Trigonal CaSn3Ta4O14 from first principles

CaSn3Ta4O14 was modelled from Cd2Ta2O7 (Fd-3m) by replacing Cd by Ca, then replacing 75% of the Ca by Sn in an ordered pattern.

PBEsol: plane-wave DFT (VASP), gave the structure
PBE0: hybrid DFT (VASP), at the PBEsol geometry
SevenNet-0: machine-learned potential, relaxed for itself

Computing times, on virtual CPUs of a shared server
Method | k-points | One run
PBEsol (VASP) | 4×4×4 | 3.3 min on 2 CPUs
SCAN (VASP) | 4×4×4 | 5.1 min on 4 CPUs
PBE0 (VASP) | 2×2×2 | 8.2 min on 6 CPUs
SevenNet-0 | n/a | under 1 s on 1 CPU
One run is the wall time to compute the 22-atom cell from scratch, at fixed geometry with those k-points, plus any analysis of its bands, orbitals and charges, which differs between methods.

A machine-learned potential finds that this structure, once disturbed, distorts and gains at least 19 meV per atom.

data_CaSn3Ta4O14
_symmetry_space_group_name_H-M 'R-3m'
_symmetry_Int_Tables_number 166
_cell_length_a 7.453
_cell_length_b 7.453
_cell_length_c 18.363
_cell_angle_alpha 90
_cell_angle_beta 90
_cell_angle_gamma 120
loop_
_atom_site_label
_atom_site_fract_x
_atom_site_fract_y
_atom_site_fract_z
O1 0.252 0.126 0.0622
O2 0.1274 0.2549 0.1876
O3 0 0 0.3782
Sn1 0 0.5 0
Ca1 0 0 0.5
Ta1 0 0.5 0.5
Ta2 0 0 0

Ca has 8 O at 2.24 to 2.69 Å; Ta has 6 O at 1.99 Å; Sn has 8 O at 2.30 to 2.72 Å.

Property | Method and value
Band gap (eV) | PBEsol gives 1.24, PBE0 gives 2.77
Formation energy (eV/atom) | PBEsol gives −2.512, SevenNet-0 gives −2.463
Volume per atom (Å³) | PBEsol gives 13.38, SevenNet-0 gives 13.86
Bulk modulus (GPa) | SevenNet-0 gives 145
Harmonic-mean electron mass (m_e) | PBEsol gives 0.883

In PBEsol the gap is indirect; the valence edge is mainly O p and Sn s; the conduction edge is mainly Ta d.

At 0 K, SevenNet-0 finds it unstable, with imaginary vibration at the zone centre (down to 199i cm⁻¹).